Relaxed structures: AgSnBi

Films of AgSnBi with (100) faces were cut to different thicknesses. Each has the bulk's composition, and bare surfaces. The in-plane lattice was held at the bulk's, and all atoms relaxed.

AgSnBi (I4mm), relaxed in PBEsol (our DFT code):
{"group": "I4mm", "cell": {"a": 3.359, "c": 12.954}, "sites": [["Ag", "2a", 0, 0, 0.0001], ["Bi", "2a", 0, 0, 0.3449], ["Sn", "2a", 0, 0, 0.6402]]}

AgSnBi (I4mm), relaxed in LDA (CP2K):
{"group": "I4mm", "cell": {"a": 3.337, "c": 12.913}, "sites": [["Ag", "2a", 0, 0, 0.0004], ["Bi", "2a", 0, 0, 0.3456], ["Sn", "2a", 0, 0, 0.6391]]}

The (100) surface of AgSnBi (I4mm), 5.0 Å film, relaxed in PBEsol (our DFT code):
9
Lattice="3.359 0 0 0 12.951 0 0 0 16.3584" pbc="T T F"
Sn 1.679 11.066 6.617
Bi 1.679 2.022 6.698
Ag 1.679 6.52 6.77
Sn 0 4.641 8.179
Bi 0 8.577 8.179
Ag 0 12.898 8.179
Ag 1.679 6.52 9.588
Bi 1.679 2.022 9.66
Sn 1.679 11.066 9.741

The (100) surface of AgSnBi (I4mm), 5.0 Å film, relaxed in LDA (CP2K):
9
Lattice="3.3369 0 0 0 12.9114 0 0 0 16.3584" pbc="T T F"
Sn 1.668 11.044 6.625
Bi 1.668 2.005 6.71
Ag 1.668 6.499 6.786
Sn 0 4.639 8.179
Bi 0 8.547 8.179
Ag 0 12.849 8.179
Bi 1.668 2.005 9.649
Ag 1.668 6.499 9.573
Sn 1.668 11.044 9.733

The (100) surface of AgSnBi (I4mm), 6.7 Å film, relaxed in PBEsol (our DFT code):
12
Lattice="3.359 0 0 0 12.951 0 0 0 18.0376" pbc="T T F"
Ag 1.679 6.383 6.609
Sn 1.679 11.278 6.947
Bi 1.679 1.955 7.058
Bi 0 8.533 7.667
Sn 0 4.56 7.957
Ag 0 0.052 8.55
Ag 1.679 6.528 9.487
Sn 1.679 11.036 10.08
Bi 1.679 2.057 10.371
Bi 0 8.431 10.98
Sn 0 4.802 11.091
Ag 0 12.858 11.429

The (100) surface of AgSnBi (I4mm), 6.7 Å film, relaxed in LDA (CP2K):
12
Lattice="3.3369 0 0 0 12.9114 0 0 0 18.0376" pbc="T T F"
Ag 1.668 6.35 6.662
Sn 1.668 11.225 6.984
Bi 1.668 1.978 7.06
Bi 0 8.493 7.672
Sn 0 4.548 7.977
Ag 0 0.066 8.523
Ag 1.668 6.522 9.515
Sn 1.668 11.004 10.061
Bi 1.668 2.038 10.366
Bi 0 8.433 10.977
Sn 0 4.769 11.053
Ag 0 12.806 11.376

The (100) surface of AgSnBi (I4mm), 8.4 Å film, relaxed in PBEsol (our DFT code):
15
Lattice="3.359 0 0 0 12.951 0 0 0 19.7168" pbc="T T F"
Bi 1.679 1.597 6.559
Sn 1.679 11.425 6.603
Ag 1.679 6.502 6.877
Sn 0 4.614 8.084
Bi 0 8.516 8.092
Ag 0 0.045 8.469
Bi 1.679 2.268 9.858
Ag 1.679 6.486 9.858
Sn 1.679 10.987 9.858
Ag 0 0.045 11.248
Sn 0 4.614 11.633
Bi 0 8.516 11.625
Ag 1.679 6.502 12.839
Sn 1.679 11.425 13.114
Bi 1.679 1.597 13.158

The (100) surface of AgSnBi (I4mm), 8.4 Å film, relaxed in LDA (CP2K):
15
Lattice="3.3369 0 0 0 12.9114 0 0 0 19.7168" pbc="T T F"
Bi 1.668 1.575 6.563
Sn 1.668 11.413 6.615
Ag 1.668 6.472 6.929
Sn 0 4.6 8.102
Bi 0 8.49 8.104
Ag 0 0.045 8.481
Bi 1.668 2.253 9.858
Ag 1.668 6.466 9.858
Sn 1.668 10.968 9.858
Ag 0 0.045 11.236
Sn 0 4.6 11.615
Bi 0 8.49 11.613
Ag 1.668 6.472 12.788
Sn 1.668 11.413 13.102
Bi 1.668 1.575 13.154
